Relaxed structures: VSeTe

A uniaxial stress strained a sheet of VSeTe along a shortest lattice vector. Positive strain is tensile. The atoms and the rest of the lattice relaxed, so that the only stress is the imposed one.

A sheet of VSeTe, spin-polarized, relaxed in r2SCAN+rVV10 (VASP):
6
Lattice="0 -6.0053 0 3.4638 0 0 0 0 16.5674" pbc="T T F"
Te 0 -4.078 6.534
Se 1.732 -1.089 6.705
V 1.732 -5.167 8.284
V 0 -2.01 8.284
Se 1.732 -1.089 9.863
Te 0 -4.078 10.034

A sheet of VSeTe, +1% uniaxial strain along a shortest lattice vector, spin-polarized, relaxed in PBE (VASP):
6
Lattice="0 -5.9826 0 3.5041 0 0 0 0 16.5674" pbc="T T F"
Te 0 -4.064 6.521
Se 1.752 -1.089 6.694
V 1.752 -5.14 8.284
V 0 -1.999 8.284
Se 1.752 -1.089 9.874
Te 0 -4.064 10.047

A sheet of VSeTe, +1% uniaxial strain along a shortest lattice vector, spin-polarized, relaxed in r2SCAN+rVV10 (VASP):
6
Lattice="0 -5.9849 0 3.4982 0 0 0 0 16.5674" pbc="T T F"
Te 0 -4.066 6.537
Se 1.749 -1.087 6.707
V 1.749 -5.147 8.284
V 0 -1.999 8.284
Se 1.749 -1.087 9.861
Te 0 -4.066 10.03

A sheet of VSeTe, +2% uniaxial strain along a shortest lattice vector, spin-polarized, relaxed in PBE (VASP):
6
Lattice="0 -5.9621 0 3.5388 0 0 0 0 16.5674" pbc="T T F"
Te 0 -4.052 6.524
Se 1.769 -1.087 6.696
V 1.769 -5.119 8.284
V 0 -1.988 8.284
Se 1.769 -1.087 9.871
Te 0 -4.052 10.043

A sheet of VSeTe, +2% uniaxial strain along a shortest lattice vector, spin-polarized, relaxed in r2SCAN+rVV10 (VASP):
6
Lattice="0 -5.9635 0 3.5329 0 0 0 0 16.5674" pbc="T T F"
Te 0 -4.054 6.541
Se 1.766 -1.085 6.709
V 1.766 -5.125 8.284
V 0 -1.988 8.284
Se 1.766 -1.085 9.858
Te 0 -4.054 10.027

A sheet of VSeTe, +3% uniaxial strain along a shortest lattice vector, spin-polarized, relaxed in PBE (VASP):
6
Lattice="0 -5.9411 0 3.5735 0 0 0 0 16.5674" pbc="T T F"
Te 0 -4.04 6.528
Se 1.787 -1.085 6.699
V 1.787 -5.097 8.284
V 0 -1.977 8.284
Se 1.787 -1.085 9.869
Te 0 -4.04 10.04

A sheet of VSeTe, +3% uniaxial strain along a shortest lattice vector, spin-polarized, relaxed in r2SCAN+rVV10 (VASP):
6
Lattice="0 -5.9428 0 3.5675 0 0 0 0 16.5674" pbc="T T F"
Te 0 -4.042 6.544
Se 1.784 -1.082 6.711
V 1.784 -5.104 8.284
V 0 -1.977 8.284
Se 1.784 -1.082 9.856
Te 0 -4.042 10.023

A sheet of VSeTe, +3% uniaxial strain along a shortest lattice vector, other dimensions held, spin-polarized, relaxed in PBE (VASP):
6
Lattice="0 -6.0024 0 3.5735 0 0 0 0 16.5674" pbc="T T F"
Te 0 -4.08 6.535
Se 1.787 -1.094 6.701
V 1.787 -5.157 8.284
V 0 -1.997 8.284
Se 1.787 -1.094 9.866
Te 0 -4.08 10.032

A sheet of VSeTe, +3% uniaxial strain along a shortest lattice vector, other dimensions held, spin-polarized, relaxed in r2SCAN+rVV10 (VASP):
6
Lattice="0 -6.0062 0 3.5675 0 0 0 0 16.5674" pbc="T T F"
Te 0 -4.084 6.551
Se 1.784 -1.092 6.714
V 1.784 -5.165 8.284
V 0 -1.998 8.284
Se 1.784 -1.092 9.854
Te 0 -4.084 10.016
